Relaxed structures: LuGaO3

In LuGaO3, every Lu atom was replaced by Sc, In or Bi. Each began in the structure of LuGaO3, and the atoms and the lattice relaxed within its symmetry.

BiGaO3 (P63/mmc), held on the lattice of LuGaO3, relaxed in PBE (VASP):
{"group": "P6_3/mmc", "cell": {"a": 3.458, "c": 11.721}, "sites": [["Bi", "2a", 0, 0, 0], ["Ga", "2c", "1/3", "2/3", 0.25], ["O", "2b", 0, 0, 0.25], ["O", "4f", "1/3", "2/3", 0.0939]]}
